Relaxed structures: AuGa2

In AuGa2, every Au atom was replaced by Zn or Pt. Each began in the structure of AuGa2, and the atoms and the lattice relaxed within its symmetry.

AuGa2 (Fm-3m), relaxed in WC (Quantum ESPRESSO):
{"group": "Fm-3m", "cell": {"a": 6.096}, "sites": [["Au", "4a", 0, 0, 0], ["Ga", "8c", 0.25, 0.25, 0.25]]}

AuGa2 (Fm-3m), relaxed in rev-vdW-DF2 (CP2K):
{"group": "Fm-3m", "cell": {"a": 6.174}, "sites": [["Au", "4a", 0, 0, 0], ["Ga", "8c", 0.25, 0.25, 0.25]]}

ZnGa2 (Fm-3m), relaxed in PBEsol (VASP):
{"group": "Fm-3m", "cell": {"a": 5.977}, "sites": [["Ga", "8c", 0.25, 0.25, 0.25], ["Zn", "4a", 0, 0, 0]]}

ZnGa2 (Fm-3m), relaxed in WC (Quantum ESPRESSO):
{"group": "Fm-3m", "cell": {"a": 5.975}, "sites": [["Ga", "8c", 0.25, 0.25, 0.25], ["Zn", "4a", 0, 0, 0]]}

ZnGa2 (Fm-3m), relaxed in rev-vdW-DF2 (CP2K):
{"group": "Fm-3m", "cell": {"a": 6.111}, "sites": [["Ga", "8c", 0.25, 0.25, 0.25], ["Zn", "4a", 0, 0, 0]]}

PtGa2 (Fm-3m), relaxed in rev-vdW-DF2 (CP2K):
{"group": "Fm-3m", "cell": {"a": 6.002}, "sites": [["Ga", "8c", 0.25, 0.25, 0.25], ["Pt", "4a", 0, 0, 0]]}

PtGa2 (Fm-3m), held on the lattice of AuGa2, relaxed in WC (Quantum ESPRESSO):
{"group": "Fm-3m", "cell": {"a": 6.096}, "sites": [["Ga", "8c", 0.25, 0.25, 0.25], ["Pt", "4a", 0, 0, 0]]}

PtGa2 (Fm-3m), held on the lattice of AuGa2, relaxed in rev-vdW-DF2 (CP2K):
{"group": "Fm-3m", "cell": {"a": 6.175}, "sites": [["Ga", "8c", 0.25, 0.25, 0.25], ["Pt", "4a", 0, 0, 0]]}
